Ga2B2PSb3 (R3m)

This crystal was built from Ga2Al2PSb3 (R3m; itself made from AlSb by substitution) by replacing Al by B.

How was it computed?
We optimised the atoms and lattice with plane-wave PBEsol in VASP, keeping the symmetry. For comparison we relaxed it with the machine-learned potential MACE-MPA-0.

Computing times, on virtual CPUs of a shared server
Method | k-points | One run
PBEsol (VASP) | 10×10×10 | 2.3 min on 4 CPUs
LAK (VASP) | 10×10×10 | 7.1 min on 6 CPUs
MACE-MPA-0 | n/a | under 1 s on 1 CPU
One run is the wall time to compute the 8-atom cell from scratch, at fixed geometry with those k-points, plus any analysis of its bands, orbitals and charges, which differs between methods.

The density of states is a broadened average over interpolated bands, and can be 20% or more from the value at the Fermi level itself. The formation energy's elemental references include orthorhombic P.

Where are the atoms?
The crystal is trigonal (R3m). Its primitive cell in JSON:
{"lattice_angstrom": [[-3.8666, 0.0, 0.0], [-1.9333, -3.3486, 0.0], [1.9333, 1.1162, 12.9124]], "species": ["B", "B", "P", "Ga", "Ga", "Sb", "Sb", "Sb"], "fractional": [[0.2565, 0.2565, 0.7695], [0.7481, 0.7481, 0.2442], [0.3071, 0.3071, 0.9212], [0.9945, 0.9945, 0.9834], [0.5035, 0.5035, 0.5104], [0.5708, 0.5708, 0.7124], [0.8067, 0.8067, 0.4202], [0.0629, 0.0629, 0.1886]]}

What is known of its stability?
At 0 K, MACE-MPA-0 finds no imaginary vibration in a supercell of 32 atoms. In PBEsol it is unstable against its elements.

What does the calculation predict?
Property | PBEsol | MACE-MPA-0
Formation energy (eV/atom) | 0.150 | 0.131
Volume per atom (Å³) | 20.90 | 21.46
Bulk modulus (GPa) | n/a | 71
Density of states at E_F (states/eV per atom) | 0.10 | n/a

It has no band gap in PBEsol.